Relaxed structures: In4GaAs5

Films of In4GaAs5 with (11-20) faces were cut to different thicknesses. Each has the bulk's composition, and bare surfaces. Indices refer to the conventional cell of the ordered crystal (R3m). On the cubic axes of the simpler crystal in which Ga and In aren't told apart, (11-20) is of the type {110}. The in-plane lattice was held at the bulk's, and all atoms relaxed.

The (11-20) surface of In4GaAs5 (R3m), 4.2 Å film, relaxed in PBEsol (VASP):
20
Lattice="17.5308 -0.0001 0 -1.03 7.2878 0 0 0 15.1249" pbc="T T F"
As 6.906 2.06 6.175
As -0.37 3.402 6.178
As 10.054 5.047 6.202
As 2.752 6.381 6.173
As 13.93 0.505 6.426
In 9.197 2.792 7.225
In 1.912 4.138 7.248
In 5.039 7.101 7.243
In 16.281 1.222 7.338
Ga 12.163 5.613 7.266
In 15.766 4.866 7.787
In 2.427 0.494 7.877
Ga 12.678 1.969 7.859
In 5.554 3.457 7.882
In 8.682 6.436 7.9
As 13.415 4.149 8.699
As 10.569 1.403 8.923
As -0.885 7.046 8.947
As 3.267 2.737 8.952
As 6.391 5.703 8.95

The (11-20) surface of In4GaAs5 (R3m), 6.4 Å film, relaxed in PBEsol (VASP):
30
Lattice="17.5308 -0.0001 0 -1.03 7.2878 0 0 0 17.2497" pbc="T T F"
As 6.729 2.249 6.2
As 16.916 3.664 6.21
As 9.952 5.191 6.223
As 2.57 6.583 6.206
As 13.735 0.663 6.42
In 9.216 2.756 6.843
In 5.058 7.083 6.847
In 16.253 1.231 6.891
In 1.88 4.142 6.854
Ga 12.197 5.627 7.03
In 2.785 0.126 8.625
As 10.562 1.355 8.625
Ga 13.03 1.625 8.625
As 3.258 2.747 8.625
In 5.917 3.063 8.625
As 13.414 4.163 8.625
In 16.078 4.508 8.625
As 6.425 5.68 8.625
In 9.073 6.029 8.625
As -0.9 7.11 8.625
Ga 12.197 5.627 10.22
In 16.253 1.231 10.359
In 9.216 2.756 10.407
In 1.88 4.142 10.396
In 5.058 7.083 10.402
As 13.735 0.663 10.829
As 6.729 2.249 11.05
As 16.916 3.664 11.04
As 9.952 5.191 11.026
As 2.57 6.583 11.044

The (11-20) surface of In4GaAs5 (R3m), 8.5 Å film, relaxed in PBEsol (VASP):
40
Lattice="17.5308 -0.0001 0 -1.03 7.2878 0 0 0 19.3746" pbc="T T F"
As 6.767 2.237 6.147
As 2.553 6.579 6.147
As 16.931 3.634 6.153
As 9.976 5.173 6.182
As 13.73 0.66 6.498
In 9.195 2.799 6.972
In 1.832 4.196 6.968
In 4.984 7.147 6.951
In 16.214 1.287 7.059
Ga 12.148 5.647 7.164
In 5.833 3.17 8.44
In 16 4.597 8.439
In 8.949 6.127 8.432
In 2.688 0.23 8.453
Ga 12.959 1.709 8.6
As 10.515 1.402 8.73
As 3.216 2.808 8.691
As 13.378 4.213 8.713
As 6.341 5.752 8.685
As -0.953 7.155 8.731
As -0.438 3.511 10.644
As 10 5.046 10.645
As 13.893 0.57 10.662
As 6.856 2.108 10.689
As 2.701 6.452 10.683
Ga 12.444 5.353 10.775
In 16.515 0.953 10.936
In 9.464 2.483 10.943
In 2.172 3.874 10.922
In 5.318 6.814 10.935
Ga 12.663 2.003 12.211
In 15.699 4.931 12.316
In 2.348 0.552 12.406
In 5.499 3.503 12.424
In 8.68 6.443 12.402
As 13.215 4.304 12.876
As 10.491 1.529 13.192
As 3.068 2.935 13.228
As 6.252 5.881 13.228
As 16.416 7.278 13.221
